Crystal record: V5W2 (I4/mmm)

This crystal was modelled from Nb5W2 (I4/mmm) by replacing Nb by V.

r2SCAN: meta-GGA DFT (VASP), gave the structure
PBEsol: plane-wave DFT (VASP), relaxed for itself
PET-OMat-S: machine-learned potential, relaxed for itself

Computing times, on virtual CPUs of a shared Intel Xeon server
Method | k-points | One run
r2SCAN (VASP) | 12×12×12 | 3.8 min on 4 CPUs
PBEsol (VASP) | 12×12×12 | 75 s on 6 CPUs
PET-OMat-S | n/a | under 1 s on 1 CPU
One run is the wall time to compute the 7-atom cell from scratch, at fixed geometry with those k-points, plus any analysis of its bands, orbitals and charges, which differs between methods.

The density of states is a broadened average over interpolated bands, and can be 20% or more from the value at the Fermi level itself.

Property | r2SCAN | PBEsol | PET-OMat-S
Formation energy (eV/atom) | −0.029 | −0.029 | −0.024
Volume per atom (Å³) | 14.09 | 13.78 | 14.26
Bulk modulus (GPa) | n/a | n/a | 202
Density of states at E_F (states/eV per atom) | 1.20 | 1.21 | n/a

It has no band gap in r2SCAN, and the states at the Fermi level are mainly V d.

At 0 K, PET-OMat-S finds no imaginary vibration in a supercell of 28 atoms.

The crystal is tetragonal (I4/mmm). Its primitive cell in fractional coordinates:
a, b, c = 3.062, 3.062, 10.745 Å; α, β, γ = 98.19°, 81.81°, 90°
V 0 0 0
V 0.1388 0.8612 0.7225
V 0.8612 0.1388 0.2775
V 0.4316 0.5684 0.1368
V 0.5684 0.4316 0.8632
W 0.2884 0.7116 0.4231
W 0.7116 0.2884 0.5769